Crystal record: RbInCu2O4 (Amm2)

RbInCu2O4 was modelled from KYCu2O4 (Amm2; itself made from SrCuO2 by substitution) by replacing Y by In, then replacing K by Rb.

PBEsol: plane-wave DFT (GPAW), gave the structure
PBE: plane-wave DFT (Quantum ESPRESSO), at the PBEsol geometry

Computing times, on virtual CPUs of a shared server
Method | k-points | One run
PBEsol (GPAW) | 11×10×11 | 7 min on 8 CPUs
PBE (Quantum ESPRESSO) | 11×10×11 | not given
revTPSS (VASP) | 11×10×11 | not given
One run is the wall time to compute the 8-atom cell from scratch, at fixed geometry with those k-points, plus any analysis of its bands, orbitals and charges, which differs between methods.

A machine-learned potential finds that this structure, once disturbed, distorts and gains at least 206 meV per atom. The density of states is a broadened average over interpolated bands, and can be 20% or more from the value at the Fermi level itself.

Property | Method and value
Formation energy (eV/atom) | PBEsol gives −0.722
Volume per atom (Å³) | PBEsol gives 13.68
Density of states at E_F (states/eV per atom) | PBEsol gives 0.55, PBE gives 0.49

It has no band gap in PBEsol, and the states at the Fermi level are mainly Cu d and O p. The machine-learned potential MACE-MPA-0 has no result, as it relaxes the crystal to another structure.

The crystal is orthorhombic (Amm2). Its primitive cell in POSCAR format:
RbInCu2O4
1.0
0 -3.4567 0
3.8325 0 0
0 1.7284 8.2595
O Rb Cu In
4 1 2 1
Direct
0.8267 0.5 0.6535
0.2018 0 0.4035
0.9265 0 0.8531
0.0474 0.5 0.0947
0.67 0.5 0.3401
0.0666 0 0.1331
0.9372 0.5 0.8745
0.3238 0 0.6476